Trigonal MgMoF6 from first principles

The starting structure is a calculated one from the Alexandria database (agm005784769).

How was it computed?
Structure relaxed by HSE06 in our DFT code. Relaxed separately: r2SCAN (our DFT code) and the machine-learned potential CHGNet 0.3.0.

Computing times, on virtual CPUs of a shared AMD EPYC server
Method | k-points | One run
HSE06 (our DFT code) | 7×7×3 | 53 s on 8 CPUs
r2SCAN (our DFT code) | 7×7×3 | 49 s on 1 CPU
r2SCAN (our DFT code, second run) | 7×7×3 | 36 s on 1 CPU
mBEEF (VASP) | 7×7×3 | not given
HSE12s (our DFT code) | 4×4×2 | 72 s on 2 CPUs
CHGNet 0.3.0 | n/a | under 1 s on 1 CPU
PBEsol+DMFT (w2dynamics) | 8×8×4 | not given
One run is the wall time to compute the 16-atom cell from scratch, at fixed geometry with those k-points, plus any analysis of its bands, orbitals and charges, which differs between methods. DMFT's k-points and times are for primitive cells, which can have fewer atoms, and one run covers its bands and all the iterations of its loop.

Bulk MgMoF6 was computed with parallel spins. At its relaxed geometry under PBEsol, one antiparallel start ends about 20 meV per magnetic atom higher, and no other order was tried.

What does the calculation predict?
Property | Method and value
Band gap (eV) | HSE06 gives 2.22, r2SCAN gives 0.51
Formation energy (eV/atom) | HSE06 gives −3.021, r2SCAN gives −3.121
Spin moment per atom (μB) | HSE06 gives 0.25, r2SCAN gives 0.25
Volume per atom (Å³) | HSE06 gives 13.23, r2SCAN gives 12.67, CHGNet 0.3.0 gives 13.85
Bulk modulus (GPa) | CHGNet 0.3.0 gives 25
Shear modulus (GPa) | CHGNet 0.3.0 gives 21

The hybrid HSE12s in our DFT code disagrees on the band gap, giving 2.78 eV. Dynamical mean-field theory (PBEsol+DMFT in w2dynamics; U = 3.7 eV and J = 0.53 eV on Mo d; a static U of 12 eV on F p) describes the paramagnet at 600 K. Such results depend on U and J, and a gap is typically 0.6 eV off. The paramagnet is an insulator, whose states are 83% Mo d just below the gap and 88% just above. It has a gap of about 1.1 eV and unscreened d moments of up to 1.9 μB.

What is known of its stability?
At 0 K, PBEsol in our DFT code finds no imaginary vibration at the zone centre.

Where are the atoms?
The crystal is trigonal (P-31c). Its primitive cell in POSCAR format:
MgMoF6
1.0
2.5341 -4.3891 0
2.5341 4.3891 0
0 0 9.5183
F Mg Mo
12 2 2
Direct
0.0474 0.3292 0.1232
0.9526 0.6708 0.8768
0.6708 0.7182 0.1232
0.3292 0.2818 0.8768
0.2818 0.9526 0.1232
0.7182 0.0474 0.8768
0.6708 0.9526 0.3768
0.3292 0.0474 0.6232
0.2818 0.3292 0.3768
0.7182 0.6708 0.6232
0.0474 0.7182 0.3768
0.9526 0.2818 0.6232
0.3333 0.6667 0.25
0.6667 0.3333 0.75
0 0 0
0 0 0.5